Triclinic Zn2GeSiSb3P from first principles

This crystal was derived from Zn2GeSiAs4 (I-4) by replacing 75% of the As by Sb in an ordered pattern, then replacing As by P.

How was it computed?
HSE06: hybrid DFT (our DFT code), gave the structure
r2SCAN: meta-GGA DFT (our DFT code), relaxed for itself
PET-OMAD-S: machine-learned potential, relaxed for itself

Computing times, on virtual CPUs of a shared AMD EPYC server
Method | k-points | One run
HSE06 (our DFT code) | 7×7×9 | 2.1 min on 12 CPUs
r2SCAN (our DFT code) | 7×7×9 | 4 min on 2 CPUs
r2SCANh (our DFT code) | 3×3×3 | 1.9 min on 1 CPU
PET-OMAD-S | n/a | under 1 s on 1 CPU
One run is the wall time to compute the 8-atom cell from scratch, at fixed geometry with those k-points, plus any analysis of its bands, orbitals and charges, which differs between methods. Semilocal runs correct the energies, forces and stresses of r2SCANh (our DFT code) for a coarse k-mesh, and a single run's time leaves them out.

Spin-orbit coupling is left out of the properties listed below, though the crystal holds Sb. The formation energy's elemental references include orthorhombic P.

Where are the atoms?
data_Zn2GeSiSb3P
_symmetry_space_group_name_H-M 'P1'
_symmetry_Int_Tables_number 1
_cell_length_a 5.916
_cell_length_b 5.967
_cell_length_c 7.139
_cell_angle_alpha 114.57
_cell_angle_beta 113.64
_cell_angle_gamma 90.08
loop_
_atom_site_label
_atom_site_fract_x
_atom_site_fract_y
_atom_site_fract_z
Si1 0.2619 0.7637 0.4866
Zn1 0.0325 0.9882 0.0204
Zn2 0.7173 0.219 0.4829
Ge1 0.4877 0.5238 0.0103
P1 0.3721 0.8645 0.2542
Sb1 0.6236 0.6318 0.7447
Sb2 0.8818 0.388 0.2545
Sb3 0.1232 0.121 0.7465

What is known of its stability?
At 0 K, PET-OMAD-S finds no imaginary vibration in a supercell of 64 atoms.

What does the calculation predict?
Property | HSE06 | r2SCAN | PET-OMAD-S
Band gap (eV) | 0.84 | 0.47 | n/a
Formation energy (eV/atom) | −0.095 | −0.085 | −0.017
Volume per atom (Å³) | 25.71 | 25.55 | 25.15
Bulk modulus (GPa) | n/a | n/a | 58

In HSE06 the gap is indirect. PBEsol in our DFT code disagrees on the band gap, giving 0.18 eV. OptB88-vdW in the program VASP disagrees on the band gap, giving 0.21 eV.